Relaxed structures: Cu6PtGa

Biaxial strain was applied to Cu6PtGa in the (110) plane. Positive strain is tensile. The atoms and the rest of the lattice relaxed, so that the only stress is the imposed one.

Cu6PtGa (P4/mmm), -1% biaxial strain in the (110) plane, relaxed in PBE (GPAW):
{"group": "Cmmm", "cell": {"a": 5.264, "b": 5.373, "c": 7.247}, "sites": [["Cu", "2a", 0, 0, 0], ["Cu", "2d", 0, 0, 0.5], ["Cu", "8m", 0.25, 0.25, 0.2464], ["Ga", "2b", 0, 0.5, 0], ["Pt", "2c", 0, 0.5, 0.5]]}

Cu6PtGa (P4/mmm), -2% biaxial strain in the (110) plane, relaxed in PBE (GPAW):
{"group": "Cmmm", "cell": {"a": 5.211, "b": 5.439, "c": 7.173}, "sites": [["Cu", "2a", 0, 0, 0], ["Cu", "2d", 0, 0, 0.5], ["Cu", "8m", 0.25, 0.25, 0.2461], ["Ga", "2b", 0, 0.5, 0], ["Pt", "2c", 0, 0.5, 0.5]]}

Cu6PtGa (P4/mmm), -3% biaxial strain in the (110) plane, relaxed in PBE (GPAW):
{"group": "Cmmm", "cell": {"a": 5.158, "b": 5.518, "c": 7.1}, "sites": [["Cu", "2a", 0, 0, 0], ["Cu", "2d", 0, 0, 0.5], ["Cu", "8m", 0.25, 0.25, 0.2458], ["Ga", "2b", 0, 0.5, 0], ["Pt", "2c", 0, 0.5, 0.5]]}

Cu6PtGa (P4/mmm), -3% biaxial strain in the (110) plane, other dimensions held, relaxed in PBE (GPAW):
{"group": "Cmmm", "cell": {"a": 5.158, "b": 5.318, "c": 7.1}, "sites": [["Cu", "2a", 0, 0, 0], ["Cu", "2d", 0, 0, 0.5], ["Cu", "8m", 0.25, 0.25, 0.245], ["Ga", "2b", 0, 0.5, 0], ["Pt", "2c", 0, 0.5, 0.5]]}
